Relaxed structures: Se

In pure Se, a fraction x of the Se atoms was replaced by S. Every composition used one cell of 12 atoms, and the atoms and the lattice relaxed.

SeS3 (P3121), relaxed in PBE+D3(BJ) (GPAW) (doubtful):
{"group": "P3_121", "cell": {"a": 8.43, "c": 4.598}, "sites": [["S", "3b", 0, 0.0998, "1/6"], ["S", "6c", 0.1016, 0.4974, 0.8243], ["Se", "3b", 0, 0.6162, "1/6"]]}
